Pb4CdSe2Te3 (I4mm)

This crystal was derived from Pb4SnSe2Te3 (I4mm; itself made from PbTe by substitution) by replacing Sn by Cd.

How was it computed?
We optimised the atoms and lattice with plane-wave HSE06 in our DFT code, keeping the symmetry. We then ran the hybrid LC-ωPBE+SOC (our DFT code) on the result. For comparison we relaxed it with r2SCAN (our DFT code).

Computing times, on virtual CPUs of a shared AMD EPYC server
Method | k-points | One run
HSE06 (our DFT code) | 6×6×6 | 2.8 min on 12 CPUs
HSE06 (VASP) | 4×4×4 | not given
r2SCAN (our DFT code) | 6×6×6 | 1.8 min on 1 CPU
r2SCAN+rVV10 (our DFT code) | 6×6×6 | 53 s on 2 CPUs
mTASK (VASP) | 6×6×6 | not given
LC-ωPBE+SOC (our DFT code) | 3×3×3 | 12 min on 8 CPUs
One run is the wall time to compute the 10-atom cell from scratch, at fixed geometry with those k-points, plus any analysis of its bands, orbitals and charges, which differs between methods. Semilocal runs correct the energies, forces and stresses of HSE06 (VASP) for a coarse k-mesh, and a single run's time leaves them out.

A machine-learned potential finds that this structure, once disturbed, distorts and gains at least 9 meV per atom. LC-ωPBE is a long-range-corrected hybrid that was made for molecules, and leaves out a solid's screening. LC-ωPBE typically makes a semiconductor's gap 4.5 eV too wide.

Where are the atoms?
The crystal is tetragonal (I4mm). Its primitive cell in POSCAR format:
Pb4CdSe2Te3
1.0
0 -4.4675 0
-4.4675 0 0
2.2337 -2.2337 -15.7264
Se Cd Te Pb
2 1 3 4
Direct
0.5975 0.4025 0.805
0.3939 0.6061 0.2123
0.3059 0.6941 0.3881
0.9997 0.0003 0.0006
0.2062 0.7938 0.5876
0.7978 0.2022 0.4043
0.1017 0.8983 0.7967
0.6985 0.3015 0.603
0.8966 0.1034 0.2069
0.5022 0.4978 0.9955

Cd has 1 Se at 2.77 and 5 Te at 3.14 to 3.17 Å.

What does the calculation predict?
Property | HSE06 | r2SCAN | LC-ωPBE+SOC
Band gap (eV) | 0.58 | 0.41 | 2.84
Formation energy (eV/atom) | −0.481 | −0.527 | n/a
Volume per atom (Å³) | 31.39 | 31.53 | n/a
Harmonic-mean electron mass (m_e) | n/a | 0.168 | n/a
Harmonic-mean hole mass (m_e) | n/a | 0.25 | n/a

In HSE06 the gap is indirect; the valence edge is mainly Te p and Pb s. The tight-binding model GFN1-xTB disagrees on the volume per atom, giving 28.37 Å³.

What is known of its stability?
At 0 K, PBEsol in our DFT code finds a vibration that is very soft or unstable.